Relaxed structures: VFe2Sn

The amount of Sb in VFe2Sn was varied, by putting it in place of one Sn atom in cells of 32 and 16 atoms. In each cell the atoms and the lattice relaxed.

Sb substituting for Sn in VFe2Sn (Fm-3m), 12.5% Sb, spin-polarized, not the ground state, relaxed in PBEsol (GPAW):
{"group": "Fm-3m", "cell": {"a": 11.843}, "sites": [["Fe", "32f", 0.1229, 0.1229, 0.3771], ["Fe", "32f", 0.1267, 0.1267, 0.1267], ["Sb", "4b", 0, 0, 0.5], ["Sn", "4a", 0, 0, 0], ["Sn", "24d", 0, 0.25, 0.25], ["V", "8c", 0.25, 0.25, 0.25], ["V", "24e", 0, 0, 0.2486]]}

Sb substituting for Sn in VFe2Sn (Fm-3m), 25% Sb, spin-polarized, not the ground state, relaxed in PBEsol (GPAW):
{"group": "Pm-3m", "cell": {"a": 5.916}, "sites": [["Fe", "8g", 0.2515, 0.2515, 0.2515], ["Sb", "1b", 0.5, 0.5, 0.5], ["Sn", "3d", 0, 0, 0.5], ["V", "1a", 0, 0, 0], ["V", "3c", 0, 0.5, 0.5]]}
